Relaxed structures: Na2TlBiI6

One point defect at a time was put into Na2TlBiI6: Na vacancy (site 2 of 2); I vacancy (site 2 of 2); H interstitial. The perfect cell has 30 atoms. Its lattice was held, and the atoms relaxed.

Na2TlBiI6 (R3), relaxed in PBEsol:
{"group": "R3", "cell": {"a": 8.014, "c": 21.969}, "sites": [["Bi", "3a", 0, 0, 0.6741], ["I", "9b", 0.0018, 0.3508, 0.4172], ["I", "9b", 0.0192, 0.6352, 0.2541], ["Na", "3a", 0, 0, 0.4858], ["Na", "3a", 0, 0, 0.9999], ["Tl", "3a", 0, 0, 0.1859]]}

Na2TlBiI6 (R3), relaxed in HSE06:
{"group": "R3", "cell": {"a": 8.157, "c": 22.417}, "sites": [["Bi", "3a", 0, 0, 0.3258], ["I", "9b", 0.0164, 0.3378, 0.9179], ["I", "9b", 0.0563, 0.6996, 0.0775], ["Na", "3a", 0, 0, 0.0001], ["Na", "3a", 0, 0, 0.5149], ["Tl", "3a", 0, 0, 0.8134]]}

A neutral Na vacancy (site 2 of 2) in Na2TlBiI6 (R3), 30-atom cell, spin-polarized, relaxed in r2SCAN:
29
Lattice="-4.0482 7.0117 0 4.0482 7.0117 0 0 0 -22.3696" pbc="T T T"
I 0.998 2.469 -20.576
I -2.409 4.913 -20.576
I 1.411 6.641 -20.576
Tl 0 9.349 -19.011
Na 0 4.674 -18.255
I -1.461 7.119 -16.672
I 2.662 9.198 -16.672
I -1.201 11.729 -16.672
Bi 0 0 -14.926
Na 0 9.349 -14.798
I 1.539 7.07 -13.111
I -2.743 9.156 -13.111
I 1.204 11.821 -13.111
Tl 0 4.674 -11.498
I -1.426 2.477 -9.452
I 2.616 4.538 -9.452
I -1.19 7.008 -9.452
Bi 0 9.349 -7.817
Na 0 4.674 -7.478
I 1.109 7.193 -5.836
I -2.422 9.467 -5.836
I 1.313 11.387 -5.836
Tl 0 0 -4.142
Na 0 9.349 -3.567
I -1.278 2.383 -1.832
I 2.623 4.714 -1.832
I -1.346 6.927 -1.832
Bi 0 4.674 -0.141
Na 0 0 -0.003

A neutral Na vacancy (site 2 of 2) in Na2TlBiI6 (R3), 30-atom cell, spin-polarized, relaxed in PBEsol:
29
Lattice="-4.0072 6.9406 0 4.0072 6.9406 0 0 0 -21.969" pbc="T T T"
Na 0 0 -21.948
I 1.022 2.457 -20.19
I -2.391 4.827 -20.19
I 1.368 6.597 -20.19
Tl 0 9.254 -18.645
Na 0 4.627 -17.903
I -1.452 7.085 -16.397
I 2.604 9.081 -16.397
I -1.152 11.596 -16.397
Bi 0 0 -14.657
Na 0 9.254 -14.499
I 1.534 6.988 -12.84
I -2.73 9.058 -12.84
I 1.195 11.716 -12.84
Tl 0 4.627 -11.298
I -1.414 2.479 -9.318
I 2.568 4.477 -9.318
I -1.154 6.926 -9.318
Bi 0 9.254 -7.697
Na 0 4.627 -7.333
I 1.136 7.139 -5.729
I -2.399 9.328 -5.729
I 1.263 11.295 -5.729
Tl 0 0 -4.061
Na 0 9.254 -3.496
I -1.224 2.343 -1.831
I 2.59 4.709 -1.831
I -1.366 6.829 -1.831
Bi 0 4.627 -0.145

A neutral I vacancy (site 2 of 2) in Na2TlBiI6 (R3), 30-atom cell, spin-polarized, relaxed in r2SCAN (doubtful: a reported test of magnetic order or of stability may not show what is said of it):
29
Lattice="-4.0482 7.0117 0 4.0482 7.0117 0 0 0 -22.3696" pbc="T T T"
Na 3.99 7.046 -22.326
I 0.986 2.475 -20.571
I -2.494 4.889 -20.584
I 1.379 6.664 -20.462
Tl -0.037 9.364 -18.933
Na -0.089 4.579 -18.422
I -1.405 6.853 -16.598
I 2.507 9.452 -16.562
I 2.473 4.456 -16.264
Na -0.024 8.985 -14.783
Bi 0.053 13.75 -14.725
Tl -0.251 4.482 -14.136
I -2.564 8.712 -12.897
I 1.747 7.077 -12.846
Na 0.006 0.22 -10.189
I -1.491 2.773 -9.428
I -1.387 11.557 -9.423
I -1.047 7.143 -9.325
Bi 0.047 9.487 -7.67
Na 0.063 4.798 -7.478
I 1.121 7.267 -5.712
I -2.408 9.64 -5.728
I 1.43 11.482 -5.689
Tl 0.039 0.1 -4.114
Na 0.004 9.437 -3.515
I -1.299 2.447 -1.772
I 2.584 4.795 -1.787
I -1.346 7.015 -1.728
Bi -0.029 4.725 -0.123

A neutral I vacancy (site 2 of 2) in Na2TlBiI6 (R3), 30-atom cell, spin-polarized, relaxed in PBEsol (doubtful: a reported test of magnetic order or of stability may not show what is said of it):
29
Lattice="-4.0072 6.9406 0 4.0072 6.9406 0 0 0 -21.969" pbc="T T T"
Na 3.95 6.969 -21.897
I 1.047 2.467 -20.207
I -2.476 4.774 -20.207
I 1.323 6.634 -20.088
Tl -0.037 9.269 -18.51
Na -0.076 4.525 -18.079
I -1.382 6.813 -16.285
I 2.496 9.316 -16.234
I 2.462 4.404 -15.957
Bi 0.051 13.64 -14.453
Na -0.015 8.917 -14.412
Tl -0.242 4.486 -13.914
I 1.726 6.958 -12.563
I -2.607 8.69 -12.633
Na 0.004 0.208 -9.907
I -1.494 2.805 -9.341
I -0.969 7.047 -9.251
I -1.425 11.392 -9.329
Bi 0.046 9.385 -7.582
Na 0.06 4.741 -7.34
I -2.39 9.481 -5.651
I 1.153 7.206 -5.639
I 1.378 11.383 -5.61
Tl 0.037 0.091 -4.027
Na 0.004 9.334 -3.456
I -1.247 2.402 -1.773
I 2.551 4.787 -1.796
I -1.368 6.923 -1.726
Bi -0.026 4.676 -0.128

A neutral I vacancy (site 2 of 2) in Na2TlBiI6 (R3), 30-atom cell, spin-polarized, relaxed in HSE06 (doubtful: a reported test of magnetic order or of stability may not show what is said of it):
29
Lattice="-4.0784 7.064 0 4.0784 7.064 0 0 0 -22.4173" pbc="T T T"
Na 4.023 7.096 -22.358
I -2.481 4.906 -20.661
I 0.993 2.527 -20.647
I 1.363 6.684 -20.537
Tl -0.025 9.421 -19.006
Na -0.1 4.6 -18.465
I -1.414 6.877 -16.624
I 2.497 9.543 -16.593
I 2.51 4.473 -16.302
Na -0.035 9.016 -14.832
Bi 0.038 13.861 -14.798
Tl -0.187 4.492 -14.199
I -2.595 8.707 -12.959
I 1.793 7.123 -12.914
Na 0 0.243 -10.126
I -1.53 2.797 -9.409
I -1.379 11.662 -9.389
I -1.066 7.246 -9.308
Bi 0.04 9.576 -7.658
Na 0.053 4.855 -7.485
I 1.102 7.362 -5.719
I -2.397 9.738 -5.73
I 1.429 11.549 -5.69
Tl 0.036 0.112 -4.157
Na 0.005 9.514 -3.477
I -1.277 2.468 -1.775
I 2.584 4.858 -1.787
I -1.369 7.033 -1.733
Bi -0.029 4.757 -0.141

A neutral H interstitial in Na2TlBiI6 (R3), 30-atom cell, spin-polarized, relaxed in r2SCAN:
31
Lattice="-4.0482 7.0117 0 4.0482 7.0117 0 0 0 -22.3696" pbc="T T T"
I 0.915 2.326 -20.611
I -2.473 4.83 -20.579
I 1.366 6.497 -20.563
Tl -0.073 9.241 -19.029
Na -0.101 4.543 -18.273
I -1.532 6.957 -16.8
I 2.566 9.125 -16.781
I -1.368 11.557 -16.786
Bi 3.942 6.873 -15.065
Na -0.113 9.185 -14.961
I 1.538 7.134 -13.167
I -2.724 8.811 -13.194
I 0.861 11.645 -13.225
Tl -0.187 4.556 -11.605
Na 3.973 6.886 -10.933
I -1.459 11.483 -9.428
I -1.484 6.657 -9.348
I 2.651 9.263 -9.197
Bi -0.039 9.361 -7.722
Na 0.061 4.667 -7.543
I 0.93 7.182 -5.687
I -2.394 9.686 -5.656
I -2.363 4.41 -5.237
Tl 3.867 7.25 -4.153
H -1.643 5.2 -3.948
Na -0.157 9.239 -3.392
I 2.528 4.682 -1.858
I -1.455 6.79 -1.84
I 2.594 9.258 -1.701
Bi -0.043 4.556 -0.078
Na 3.96 6.861 0.001

A neutral H interstitial in Na2TlBiI6 (R3), 30-atom cell, spin-polarized, relaxed in PBEsol:
31
Lattice="-4.0072 6.9406 0 4.0072 6.9406 0 0 0 -21.969" pbc="T T T"
Na -0.079 13.723 -21.962
I 0.941 2.291 -20.226
I -2.436 4.759 -20.198
I 1.356 6.436 -20.175
Tl -0.051 9.14 -18.703
Na -0.084 4.496 -17.916
I -1.525 6.936 -16.549
I 2.521 8.992 -16.517
I -1.29 11.419 -16.522
Bi 3.914 6.794 -14.806
Na -0.097 9.084 -14.67
I -2.715 8.751 -12.954
I 0.897 11.533 -12.966
I 1.525 7.015 -12.92
Tl -0.16 4.495 -11.383
Na 3.942 6.829 -10.709
I 2.539 4.428 -9.251
I -1.367 6.673 -9.24
I 2.595 9.22 -9.056
Bi -0.059 9.275 -7.548
Na 0.004 4.621 -7.382
I 0.907 7.102 -5.563
I -2.408 9.561 -5.538
I -2.4 4.355 -5.126
Tl 3.812 7.146 -4.1
H -1.735 5.218 -3.782
Na -0.151 9.155 -3.328
I 2.501 4.679 -1.872
I -1.458 6.646 -1.881
I 2.609 9.151 -1.696
Bi -0.024 4.491 -0.084

A neutral H interstitial in Na2TlBiI6 (R3), 30-atom cell, spin-polarized, relaxed in HSE06:
31
Lattice="-4.0784 7.064 0 4.0784 7.064 0 0 0 -22.4173" pbc="T T T"
Na -0.087 13.965 -22.395
I 0.918 2.372 -20.678
I -2.45 4.854 -20.631
I 1.352 6.514 -20.627
Tl -0.07 9.307 -19.078
Na -0.103 4.576 -18.254
I -1.557 7.026 -16.834
I 2.575 9.166 -16.817
I -1.356 11.638 -16.824
Bi 3.97 6.917 -15.113
Na -0.114 9.247 -14.978
I -2.776 8.845 -13.251
I 0.861 11.76 -13.286
I 1.586 7.166 -13.224
Tl -0.196 4.588 -11.644
Na -0.07 13.999 -10.919
I -1.472 11.545 -9.456
I -1.47 6.689 -9.387
I 2.646 9.351 -9.208
Bi -0.046 9.432 -7.749
Na 0.084 4.716 -7.561
I 0.931 7.29 -5.711
I -2.379 9.767 -5.683
I -2.371 4.466 -5.226
Tl 3.88 7.343 -4.169
H -1.667 5.245 -3.941
Na -0.178 9.304 -3.355
I 2.532 4.727 -1.847
I -1.474 6.81 -1.842
I 2.622 9.323 -1.687
Bi -0.044 4.583 -0.079
